Hexagonal Hf2VNbN4 from first principles

This crystal was built from Hf2TaNbN4 (P3m1; itself made from NbN by substitution) by rearranging the Hf and Ta atoms into a pattern of space group P-6m2, then replacing Ta by V.

How was it computed?
We optimised the atoms and lattice with plane-wave r2SCAN in VASP, keeping the symmetry. For comparison we relaxed it with the machine-learned potential PET-MAD-S 1.6.

Computing times, on virtual CPUs of a shared Intel Xeon server
Method | k-points | One run
r2SCAN (VASP) | 14×14×3 | not given
r2SCAN (GPAW) | 14×14×3 | 4.1 min on 8 CPUs
PET-MAD-S 1.6 | n/a | under 1 s on 1 CPU
One run is the wall time to compute the 8-atom cell from scratch, at fixed geometry with those k-points, plus any analysis of its bands, orbitals and charges, which differs between methods.

The density of states is a broadened average over interpolated bands, and can be 20% or more from the value at the Fermi level itself.

Where are the atoms?
data_Hf2VNbN4
_symmetry_space_group_name_H-M 'P-6m2'
_symmetry_Int_Tables_number 187
_cell_length_a 3
_cell_length_b 3
_cell_length_c 10.861
_cell_angle_alpha 90
_cell_angle_beta 90
_cell_angle_gamma 120
loop_
_atom_site_label
_atom_site_fract_x
_atom_site_fract_y
_atom_site_fract_z
N1 0 0 0.1146
N2 0 0 0.375
Nb1 0.3333 0.6667 0.5
Hf1 0.6667 0.3333 0.2431
V1 0.3333 0.6667 0

What does the calculation predict?
Method | Formation energy (eV/atom) | Volume per atom (Å³) | Bulk modulus (GPa) | Density of states at E_F (states/eV per atom)
r2SCAN | −1.526 | 10.58 | n/a | 0.46
PET-MAD-S 1.6 | −1.575 | 10.54 | 265 | n/a

It has no band gap in r2SCAN, and the states at the Fermi level are mainly Hf d and V d.

What is known of its stability?
At 0 K, PET-MAD-S 1.6 finds no imaginary vibration in a supercell of 32 atoms.